Tetragonal W3MoRu2 from first principles

This crystal was modelled from Nb3MoRu2 (P4/mmm) by replacing Nb by W.

Structure relaxed by r2SCAN in our DFT code. Relaxed separately: the hybrid HSE06 (our DFT code).

Computing times, on virtual CPUs of a shared AMD EPYC server
Method | k-points | One run
r2SCAN (our DFT code) | 11×11×4 | 40 s on 1 CPU
TM (VASP) | 11×11×4 | not given
SCAN (VASP) | 11×11×4 | not given
HSE06 (our DFT code) | 9×9×3 | 60 s on 2 CPUs
HSE12s (our DFT code) | 9×9×3 | 62 s on 2 CPUs
One run is the wall time to compute the 6-atom cell from scratch, at fixed geometry with those k-points, plus any analysis of its bands, orbitals and charges, which differs between methods.

A machine-learned potential finds that this structure, once disturbed, distorts and gains at least 117 meV per atom. The plasma energy is the unscreened one, from the bands' slopes on the Fermi surface, which was sampled on a fine grid of its own, and not on the k-mesh. It is not the plasmon's energy, which is shifted by transitions between bands. Among metals that have been measured, Drude fits to optical data mostly come within 10% of such values for simple and noble metals. They are up to about 40% lower for transition metals and their compounds, and lower still for strongly correlated ones. The mean over directions is a root mean square. Spin-orbit coupling can matter with W: in tests on metals with 5d elements, it lowered the plasma energy by 5% typically and 17% at most. The product ρλ of resistivity and mean free path follows from the Fermi surface alone, which was sampled on a fine grid of its own, and not on the k-mesh. It assumes one mean free path λ for all electrons, and gives neither ρ nor λ by itself. The smaller it is, the less resistivity a thin film's or wire's surfaces add. As a guide to real films it is rough: among metals that have been measured, fits to resistivity against thickness match it for some, and are larger for most, at times tenfold. The mean over directions is a harmonic one. Spin-orbit coupling can matter with W: in tests on W and Pt, it raised ρλ by 10 to 25%. HSE06 tends to make a metal's bands too wide and its moments too large, so a GGA is often nearer to measurement.

The crystal is tetragonal, P4/mmm (No. 123), with a = 3.201 Å, c = 8.898 Å. Its sites are W 1a (0, 0, 0), 2g (0, 0, 0.330); Mo 1d (1/2, 1/2, 1/2); Ru 2h (1/2, 1/2, 0.157).

Method | Formation energy (eV/atom) | Volume per atom (Å³) | Drude plasma energy (mean over directions), in eV | Resistivity times mean free path, ρλ (mean over directions), in 10⁻¹⁶ Ω m²
r2SCAN | 0.237 | 15.19 | 5.42 | 7.25
HSE06 | 0.249 | 15.03 | n/a | n/a

It has no band gap in r2SCAN, and the states at the Fermi level are mainly W d and Ru d. It has none in HSE06 or HSE12s either.

At 0 K, PBEsol in our DFT code finds it unstable against strain. In r2SCAN it is unstable against its elements.